Monoclinic WMo3S8 from first principles

This crystal was derived from WMo3Te8 (Pm; itself made from MoTe2 by substitution) by replacing Te by S.

The geometry is from PBE+D3(BJ) (GPAW, 500 eV cutoff) under symmetry constraints.

Computing times, on virtual CPUs of a shared server
Method | k-points | One run
PBE+D3(BJ) (GPAW) | 6×11×3 | 3 min on 8 CPUs
One run is the wall time to compute the 12-atom cell from scratch, at fixed geometry with those k-points, plus any analysis of its bands, orbitals and charges, which differs between methods.

The density of states is a broadened average over interpolated bands, and can be 20% or more from the value at the Fermi level itself. The formation energy's elemental references include the S8 molecule.

The crystal is monoclinic (Pm). Its primitive cell in fractional coordinates:
a, b, c = 5.686, 3.181, 11.677 Å; α, β, γ = 90°, 96.15°, 90°
Mo 0.202 0 0.0071
Mo 0.6979 0 0.4939
Mo 0.3008 0.5 0.506
S 0.3965 0.5 0.8866
S 0.607 0 0.1136
S 0.8871 0 0.8517
S 0.1126 0.5 0.1481
S 0.4491 0 0.6474
S 0.5497 0.5 0.3525
S 0.9449 0.5 0.6131
S 0.0539 0 0.3867
W 0.7984 0.5 0.9932

Property | PBE+D3(BJ)
Formation energy (eV/atom) | −0.822
Volume per atom (Å³) | 17.50
Density of states within 0.4 eV of E_F (states/eV per atom) | 0.32

It has no band gap in PBE+D3(BJ), and the states at the Fermi level are mainly S p and Mo d.